Relaxed structures: Ta3WMo4

One point defect at a time was put into Ta3WMo4: Ta-on-Mo antisite (8-fold site); Ta vacancy (site 1 of 2). The perfect cell has 32 atoms. Its lattice was held, and the atoms relaxed.

Ta3WMo4 (P4/mmm), relaxed in r2SCAN (VASP):
{"group": "P4/mmm", "cell": {"a": 3.204, "c": 12.847}, "sites": [["Mo", "2h", 0.5, 0.5, 0.1265], ["Mo", "2h", 0.5, 0.5, 0.379], ["Ta", "1a", 0, 0, 0], ["Ta", "2g", 0, 0, 0.2513], ["W", "1b", 0, 0, 0.5]]}

Ta3WMo4 (P4/mmm), relaxed in PBEsol (VASP):
{"group": "P4/mmm", "cell": {"a": 3.182, "c": 12.759}, "sites": [["Mo", "2h", 0.5, 0.5, 0.1264], ["Mo", "2h", 0.5, 0.5, 0.3787], ["Ta", "1a", 0, 0, 0], ["Ta", "2g", 0, 0, 0.2513], ["W", "1b", 0, 0, 0.5]]}

A neutral Ta-on-Mo antisite (8-fold site) in Ta3WMo4 (P4/mmm), 32-atom cell, relaxed in r2SCAN (VASP):
{"group": "I4mm", "cell": {"a": 6.409, "c": 25.695}, "sites": [["Mo", "2a", 0, 0, 0.0606], ["Mo", "2a", 0, 0, 0.1871], ["Mo", "2a", 0, 0, 0.4393], ["Mo", "2a", 0, 0, 0.5604], ["Mo", "2a", 0, 0, 0.6864], ["Mo", "2a", 0, 0, 0.8132], ["Mo", "2a", 0, 0, 0.9398], ["Mo", "4b", 0, 0.5, 0.0605], ["Mo", "4b", 0, 0.5, 0.1863], ["Mo", "4b", 0, 0.5, 0.3132], ["Mo", "4b", 0, 0.5, 0.4399], ["Ta", "2a", 0, 0, 0.313], ["Ta", "8c", 0.2477, 0.2477, 0.7492], ["Ta", "8c", 0.2477, 0.2477, 0.8764], ["Ta", "8c", 0.2498, 0.2498, 0.1241], ["W", "8c", 0.2498, 0.2498, 0.5003]]}

A neutral Ta-on-Mo antisite (8-fold site) in Ta3WMo4 (P4/mmm), 32-atom cell, relaxed in PBEsol (VASP):
{"group": "I4mm", "cell": {"a": 6.363, "c": 25.517}, "sites": [["Mo", "2a", 0, 0, 0.0607], ["Mo", "2a", 0, 0, 0.187], ["Mo", "2a", 0, 0, 0.4392], ["Mo", "2a", 0, 0, 0.5606], ["Mo", "2a", 0, 0, 0.6865], ["Mo", "2a", 0, 0, 0.8132], ["Mo", "2a", 0, 0, 0.9396], ["Mo", "4b", 0, 0.5, 0.0607], ["Mo", "4b", 0, 0.5, 0.1864], ["Mo", "4b", 0, 0.5, 0.3132], ["Mo", "4b", 0, 0.5, 0.4397], ["Ta", "2a", 0, 0, 0.3131], ["Ta", "8c", 0.2479, 0.2479, 0.7493], ["Ta", "8c", 0.2479, 0.2479, 0.8764], ["Ta", "8c", 0.2498, 0.2498, 0.1241], ["W", "8c", 0.2498, 0.2498, 0.5003]]}

A neutral Ta vacancy (site 1 of 2) in Ta3WMo4 (P4/mmm), 32-atom cell, relaxed in r2SCAN (VASP):
{"group": "I4/mmm", "cell": {"a": 6.409, "c": 25.695}, "sites": [["Mo", "16m", 0.2476, 0.2476, 0.0621], ["Mo", "16m", 0.25, 0.25, 0.3109], ["Ta", "2b", 0, 0, 0.5], ["Ta", "4c", 0, 0.5, 0], ["Ta", "4e", 0, 0, 0.1254], ["Ta", "4e", 0, 0, 0.3742], ["Ta", "8g", 0, 0.5, 0.1249], ["W", "4d", 0, 0.5, 0.25], ["W", "4e", 0, 0, 0.2493]]}

A neutral Ta vacancy (site 1 of 2) in Ta3WMo4 (P4/mmm), 32-atom cell, relaxed in PBEsol (VASP):
{"group": "I4/mmm", "cell": {"a": 6.363, "c": 25.517}, "sites": [["Mo", "16m", 0.248, 0.248, 0.0621], ["Mo", "16m", 0.25, 0.25, 0.1889], ["Ta", "2b", 0, 0, 0.5], ["Ta", "4c", 0, 0.5, 0], ["Ta", "4e", 0, 0, 0.1253], ["Ta", "4e", 0, 0, 0.3744], ["Ta", "8g", 0, 0.5, 0.125], ["W", "4d", 0, 0.5, 0.25], ["W", "4e", 0, 0, 0.2494]]}
